Relaxed structures: Y2ScAlN4

In Y2ScAlN4, every Al atom was replaced by B, Ga or In. Each began in the structure of Y2ScAlN4, and the atoms and the lattice relaxed within its symmetry.

Y2ScAlN4 (P2/m), relaxed in RPBE (SIESTA):
{"group": "P2/m", "cell": {"a": 5.717, "b": 3.29, "c": 5.762, "beta": 110.51}, "sites": [["Al", "1e", 0.5, 0.5, 0], ["N", "2m", 0.2775, 0, 0.7678], ["N", "2n", 0.2648, 0.5, 0.2564], ["Sc", "1g", 0.5, 0, 0.5], ["Y", "1a", 0, 0, 0], ["Y", "1f", 0, 0.5, 0.5]]}

Y2ScBN4 (P2/m), unstable to distortion according to a learned potential, relaxed in r2SCAN (VASP):
{"group": "P2/m", "cell": {"a": 5.926, "b": 3.047, "c": 6.101, "beta": 117.16}, "sites": [["B", "1e", 0.5, 0.5, 0], ["N", "2m", 0.3073, 0, 0.8041], ["N", "2n", 0.2344, 0.5, 0.292], ["Sc", "1g", 0.5, 0, 0.5], ["Y", "1a", 0, 0, 0], ["Y", "1f", 0, 0.5, 0.5]]}

Y2ScGaN4 (P2/m), relaxed in r2SCAN (VASP):
{"group": "P2/m", "cell": {"a": 5.725, "b": 3.273, "c": 5.802, "beta": 111.63}, "sites": [["Ga", "1e", 0.5, 0.5, 0], ["N", "2m", 0.2752, 0, 0.7656], ["N", "2n", 0.2569, 0.5, 0.2646], ["Sc", "1g", 0.5, 0, 0.5], ["Y", "1a", 0, 0, 0], ["Y", "1f", 0, 0.5, 0.5]]}

Y2ScInN4 (P2/m), relaxed in RPBE (SIESTA):
{"group": "P2/m", "cell": {"a": 5.859, "b": 3.407, "c": 5.929, "beta": 110.42}, "sites": [["In", "1e", 0.5, 0.5, 0], ["N", "2m", 0.2555, 0, 0.7446], ["N", "2n", 0.2551, 0.5, 0.2636], ["Sc", "1g", 0.5, 0, 0.5], ["Y", "1a", 0, 0, 0], ["Y", "1f", 0, 0.5, 0.5]]}
